Relaxed structures: Ti3Co3Ge2Si

One point defect at a time was put into Ti3Co3Ge2Si: Co-on-Ti antisite; Ge vacancy (next to 3 Co and 6 Ti); Co-on-Ge antisite (next to 3 Co and 6 Ti). The perfect cell has 27 atoms. Its lattice was held, and the atoms relaxed.

Ti3Co3Ge2Si (P3), relaxed in r2SCAN+rVV10:
{"group": "P3", "cell": {"a": 6.037, "c": 3.742}, "sites": [["Co", "3d", 0.0095, 0.2494, 0.0001], ["Ge", "1a", 0, 0, 0.5001], ["Ge", "1c", "2/3", "1/3", 0.9999], ["Si", "1b", "1/3", "2/3", 0.9999], ["Ti", "3d", 0.0062, 0.5659, 0.4999]]}

A neutral Co-on-Ti antisite in Ti3Co3Ge2Si (P3), 27-atom cell, relaxed in PBEsol:
27
Lattice="-3.0158 5.2234 3.7255 -3.0158 -5.2234 3.7255 6.0315 0 3.7255" pbc="T T T"
Ge -0.108 -0.037 1.885
Co 1.458 0.048 3.646
Ge 3.037 -1.651 3.694
Co -0.766 1.288 3.733
Si 3.039 1.655 3.708
Ge -3.015 -1.792 3.75
Co -0.685 -1.35 3.794
Si -3.015 1.769 3.752
Ti -2.535 0.018 5.521
Ti -1.72 -3.06 5.609
Ti 1.326 -2.375 5.565
Ge 0.123 0.031 5.569
Ti 1.389 2.363 5.571
Ti -1.741 2.973 5.609
Ti 3.323 0.026 5.673
Co -0.646 -1.354 7.357
Co -0.749 1.293 7.408
Co 2.226 -3.983 7.468
Ge -2.999 -1.639 7.477
Co -4.615 0.04 7.453
Co 1.501 0.035 7.507
Si -3.012 1.642 7.459
Co 2.314 3.91 7.464
Ti 1.276 -2.251 9.332
Ge -0.163 -0.013 9.293
Co -2.6 0.201 9.306
Ti 1.323 2.211 9.322

A neutral Co-on-Ti antisite in Ti3Co3Ge2Si (P3), 27-atom cell, relaxed in r2SCAN+rVV10:
27
Lattice="-3.0184 5.2281 3.7419 -3.0184 -5.2281 3.7419 6.0369 0 3.7419" pbc="T T T"
Ge -0.095 -0.037 1.887
Ge 3.04 -1.653 3.707
Co 1.463 0.049 3.666
Co -0.771 1.281 3.742
Si 3.042 1.659 3.728
Ge -3.018 -1.795 3.766
Co -0.686 -1.35 3.801
Si -3.019 1.766 3.767
Co 0.42 -4.982 5.609
Ti -1.714 -3.049 5.641
Ti 1.329 -2.375 5.59
Ti -2.557 0.017 5.551
Ge 0.106 0.028 5.59
Ti 1.392 2.358 5.597
Ti -1.742 2.957 5.639
Ti 3.333 0.025 5.696
Co -0.65 -1.355 7.395
Co -0.76 1.288 7.449
Co 2.225 -3.989 7.493
Ge -3.005 -1.644 7.519
Co -4.611 0.039 7.486
Co 1.502 0.034 7.525
Si -3.021 1.647 7.495
Co 2.319 3.908 7.492
Ge -0.149 -0.013 9.336
Ti 1.28 -2.264 9.374
Ti 1.328 2.221 9.36

A neutral Ge vacancy (next to 3 Co and 6 Ti) in Ti3Co3Ge2Si (P3), 27-atom cell, relaxed in PBEsol:
{"group": "R3", "cell": {"a": 10.447, "c": 11.177}, "sites": [["Co", "9b", 0.1581, 0.7464, 0.6689], ["Co", "9b", 0.1634, 0.7586, 0.3345], ["Co", "9b", 0.1692, 0.7557, 0.9977], ["Ge", "3a", 0, 0, 0.0083], ["Ge", "3a", 0, 0, 0.6584], ["Ge", "9b", 0.0059, 0.667, 0.1671], ["Si", "9b", 0.0139, 0.3358, 0.6659], ["Ti", "9b", 0.0303, 0.1808, 0.4799], ["Ti", "9b", 0.0337, 0.1808, 0.186], ["Ti", "9b", 0.0437, 0.1869, 0.8334]]}

A neutral Ge vacancy (next to 3 Co and 6 Ti) in Ti3Co3Ge2Si (P3), 27-atom cell, relaxed in r2SCAN+rVV10:
{"group": "R3", "cell": {"a": 10.456, "c": 11.226}, "sites": [["Co", "9b", 0.1583, 0.7467, 0.3351], ["Co", "9b", 0.1634, 0.7586, 0.0013], ["Co", "9b", 0.1687, 0.756, 0.6651], ["Ge", "3a", 0, 0, 0.3244], ["Ge", "3a", 0, 0, 0.6753], ["Ge", "9b", 0.0053, 0.6675, 0.8339], ["Si", "9b", 0.014, 0.336, 0.3325], ["Ti", "9b", 0.0307, 0.1807, 0.146], ["Ti", "9b", 0.0327, 0.1804, 0.8533], ["Ti", "9b", 0.0423, 0.1862, 0.4997]]}

A neutral Co-on-Ge antisite (next to 3 Co and 6 Ti) in Ti3Co3Ge2Si (P3), 27-atom cell, relaxed in PBEsol:
{"group": "R3", "cell": {"a": 10.447, "c": 11.177}, "sites": [["Co", "3a", 0, 0, 0.3326], ["Co", "9b", 0.161, 0.7491, 0.6699], ["Co", "9b", 0.1636, 0.7547, 0.3309], ["Co", "9b", 0.1646, 0.7549, 0], ["Ge", "3a", 0, 0, 0.0048], ["Ge", "3a", 0, 0, 0.6617], ["Ge", "9b", 0.0053, 0.6685, 0.5004], ["Si", "9b", 0.0086, 0.3359, 0.6665], ["Ti", "9b", 0.0384, 0.1861, 0.833], ["Ti", "9b", 0.0406, 0.1862, 0.4875], ["Ti", "9b", 0.0444, 0.1881, 0.1788]]}

A neutral Co-on-Ge antisite (next to 3 Co and 6 Ti) in Ti3Co3Ge2Si (P3), 27-atom cell, relaxed in r2SCAN+rVV10:
{"group": "R3", "cell": {"a": 10.456, "c": 11.226}, "sites": [["Co", "3a", 0, 0, 0.999], ["Co", "9b", 0.161, 0.7493, 0.3364], ["Co", "9b", 0.1634, 0.7547, 0.9978], ["Co", "9b", 0.1639, 0.7554, 0.6669], ["Ge", "3a", 0, 0, 0.3281], ["Ge", "3a", 0, 0, 0.6715], ["Ge", "9b", 0.0049, 0.6681, 0.1672], ["Si", "9b", 0.0088, 0.3359, 0.3331], ["Ti", "9b", 0.0377, 0.1859, 0.4997], ["Ti", "9b", 0.0403, 0.1859, 0.1535], ["Ti", "9b", 0.0434, 0.1877, 0.8458]]}
